MnFePt3Ni3 (P-4m2)

The starting structure is that of Ni3Fe (Pm-3m), with half of the Fe replaced by Mn and half of the Ni replaced by Pt in one ordered arrangement.

How was it computed?
VASP relaxed the cell in PBE, with PBE PAW potentials (Mn_pv, Fe, Ni, Pt), a 500 eV cutoff, Gaussian smearing of 0.1 eV. That geometry also served for r2SCAN (VASP). A copy was also relaxed with the machine-learned potential PET-OMat-S.

Computing times, on virtual CPUs of a shared server
Method | k-points | One run
PBE (VASP) | 10×10×5 | 1.7 min on 6 CPUs
r2SCAN (VASP) | 10×10×5 | 4.6 min on 16 CPUs
PET-OMat-S | n/a | under 1 s on 1 CPU
One run is the wall time to compute the 8-atom cell from scratch, at fixed geometry with those k-points, plus any analysis of its bands, orbitals and charges, which differs between methods.

The density of states is a broadened average over interpolated bands, and can be 20% or more from the value at the Fermi level itself. The formation energy's elemental references include antiferromagnetic fcc Mn. The spins were started parallel, and another order may lie lower.

Where are the atoms?
Tetragonal, P-4m2 (No. 115), with a = 3.748 Å, c = 7.556 Å
Mn 1a (0, 0, 0)
Fe 1d (0, 0, 1/2)
Ni 2g (0, 1/2, 0.263), 1c (1/2, 1/2, 1/2)
Pt 1b (1/2, 1/2, 0), 2g (1/2, 0, 0.265)

What does the calculation predict?
Property | PBE | PET-OMat-S | r2SCAN
Formation energy (eV/atom) | −0.242 | −0.243 | n/a
Spin moment per atom (μB) | 1.24 | n/a | 1.31
Volume per atom (Å³) | 13.27 | 13.20 | n/a
Bulk modulus (GPa) | n/a | 179 | n/a
Density of states at E_F (states/eV per atom) | 0.65 | n/a | 0.42

It has no band gap in PBE, and the states at the Fermi level are mainly Ni d and Pt d.

What is known of its stability?
At 0 K, PET-OMat-S finds no imaginary vibration in a supercell of 32 atoms.